Orthorhombic Ba3ZnO4 from first principles

This crystal was modelled from Ca3ZnO4 (Cmmm) by replacing Ca by Ba.

r2SCAN: meta-GGA DFT (our DFT code), gave the structure
G0W0@r2SCAN: many-body GW (VASP), at the r2SCAN geometry
PBEsol: plane-wave DFT (our DFT code), relaxed for itself

Computing times, on virtual CPUs of a shared AMD EPYC server
Method | k-points | One run
r2SCAN (our DFT code) | 5×5×8 | 42 s on 1 CPU
PBEsol (our DFT code) | 5×5×8 | 22 s on 1 CPU
r2SCAN+D4 (our DFT code) | 5×5×8 | 80 s on 1 CPU
HLE17 (VASP) | 5×5×8 | not given
HSE06 (Quantum ESPRESSO) | 3×3×4 | not given
HISS (our DFT code) | 3×3×4 | 38 s on 1 CPU
G0W0@r2SCAN (VASP) | 3×3×4 | not given
evGW@r2SCAN (VASP) | 2×2×4 | not given
One run is the wall time to compute the 8-atom cell from scratch, at fixed geometry with those k-points, plus any analysis of its bands, orbitals and charges, which differs between methods.

A machine-learned potential finds that this structure, once disturbed, distorts and gains at least 154 meV per atom. The G0W0@r2SCAN gap is rough, as its basis and k-mesh aren't fully converged.

data_Ba3ZnO4
_symmetry_space_group_name_H-M 'Cmmm'
_symmetry_Int_Tables_number 65
_cell_length_a 7.388
_cell_length_b 11.993
_cell_length_c 3.484
_cell_angle_alpha 90
_cell_angle_beta 90
_cell_angle_gamma 90
loop_
_atom_site_label
_atom_site_fract_x
_atom_site_fract_y
_atom_site_fract_z
O1 0.3101 0 0.5
O2 0 0.21 0
Ba1 0 0 0
Ba2 0.25 0.25 0.5
Zn1 0 0.5 0

Property | Method and value
Band gap (eV) | r2SCAN gives 1.72, G0W0@r2SCAN gives 2.72, PBEsol gives 1.19
Formation energy (eV/atom) | r2SCAN gives −2.208, PBEsol gives −2.076
Volume per atom (Å³) | r2SCAN gives 19.29, PBEsol gives 18.79
Harmonic-mean electron mass (m_e) | r2SCAN gives 0.377, PBEsol gives 0.339

In r2SCAN the gap is indirect; the valence edge is mainly O p; the conduction edge is mainly Ba s and Zn s. evGW@r2SCAN tends to overestimate gaps. The self-consistent evGW@r2SCAN in the program VASP gives a band gap of 3.09 eV. The force field rigid-ion Morse has no result, as it relaxes the crystal to another structure.

At 0 K, r2SCAN finds it unstable, with imaginary vibration at the zone centre (down to 212i cm⁻¹).